Relaxed structures: PuIr2

In PuIr2, one Pu atom in 8 was replaced by Ca, Zr or Hf. All runs used one cell of 24 atoms, in which the atoms and the lattice relaxed.

Ca substituting for Pu in PuIr2 (Fd-3m), 1 in 8, spin-polarized, relaxed in PBEsol:
{"group": "P-43m", "cell": {"a": 7.48}, "sites": [["Ca", "1b", 0.5, 0.5, 0.5], ["Ir", "4e", 0.1251, 0.1251, 0.8749], ["Ir", "12i", 0.1216, 0.3734, 0.6266], ["Pu", "3d", 0, 0, 0.5], ["Pu", "4e", 0.2498, 0.2498, 0.2498]]}

Ca substituting for Pu in PuIr2 (Fd-3m), 1 in 8, spin-polarized, relaxed in r2SCAN:
{"group": "P-43m", "cell": {"a": 7.565}, "sites": [["Ca", "1b", 0.5, 0.5, 0.5], ["Ir", "4e", 0.1248, 0.1248, 0.8752], ["Ir", "12i", 0.1221, 0.3733, 0.6267], ["Pu", "3d", 0, 0, 0.5], ["Pu", "4e", 0.2524, 0.2524, 0.2524]]}

Hf substituting for Pu in PuIr2 (Fd-3m), 1 in 8, spin-polarized, relaxed in PBEsol:
{"group": "P-43m", "cell": {"a": 7.459}, "sites": [["Hf", "1b", 0.5, 0.5, 0.5], ["Ir", "4e", 0.1257, 0.1257, 0.8743], ["Ir", "12i", 0.1285, 0.377, 0.623], ["Pu", "3d", 0, 0, 0.5], ["Pu", "4e", 0.248, 0.248, 0.248]]}
